Relaxed structures: KNa3Ga6

Biaxial strain was applied to KNa3Ga6 in the (001) plane. Positive strain is tensile. The atoms and the rest of the lattice relaxed, so that the only stress is the imposed one.

KNa3Ga6 (I4mm), -3% biaxial strain in the (001) plane, relaxed in LDA:
{"group": "I4mm", "cell": {"a": 5.688, "c": 13.493}, "sites": [["Ga", "2a", 0, 0, 0.1517], ["Ga", "2a", 0, 0, 0.8491], ["Ga", "8d", 0, 0.2981, 0.9994], ["K", "2a", 0, 0, 0.6079], ["Na", "2a", 0, 0, 0.3808], ["Na", "4b", 0, 0.5, 0.2564]]}

KNa3Ga6 (I4mm), -1.5% biaxial strain in the (001) plane, relaxed in LDA:
{"group": "I4mm", "cell": {"a": 5.776, "c": 13.393}, "sites": [["Ga", "2a", 0, 0, 0.1525], ["Ga", "2a", 0, 0, 0.8491], ["Ga", "8d", 0, 0.2977, 0], ["K", "2a", 0, 0, 0.6067], ["Na", "2a", 0, 0, 0.3792], ["Na", "4b", 0, 0.5, 0.2563]]}

KNa3Ga6 (I4mm), +1.5% biaxial strain in the (001) plane, relaxed in LDA:
{"group": "I4mm", "cell": {"a": 5.952, "c": 13.232}, "sites": [["Ga", "2a", 0, 0, 0.1536], ["Ga", "2a", 0, 0, 0.849], ["Ga", "8d", 0, 0.2967, 0.0008], ["K", "2a", 0, 0, 0.6046], ["Na", "2a", 0, 0, 0.3767], ["Na", "4b", 0, 0.5, 0.2564]]}

KNa3Ga6 (I4mm), +3% biaxial strain in the (001) plane, relaxed in LDA:
{"group": "I4mm", "cell": {"a": 6.04, "c": 13.169}, "sites": [["Ga", "2a", 0, 0, 0.1539], ["Ga", "2a", 0, 0, 0.849], ["Ga", "8d", 0, 0.2959, 0.0012], ["K", "2a", 0, 0, 0.6038], ["Na", "2a", 0, 0, 0.3756], ["Na", "4b", 0, 0.5, 0.2566]]}

KNa3Ga6 (I4mm), +3% biaxial strain in the (001) plane, other dimensions held, relaxed in LDA:
{"group": "I4mm", "cell": {"a": 6.04, "c": 13.304}, "sites": [["Ga", "2a", 0, 0, 0.1527], ["Ga", "2a", 0, 0, 0.8499], ["Ga", "8d", 0, 0.296, 0.0009], ["K", "2a", 0, 0, 0.6045], ["Na", "2a", 0, 0, 0.3751], ["Na", "4b", 0, 0.5, 0.257]]}
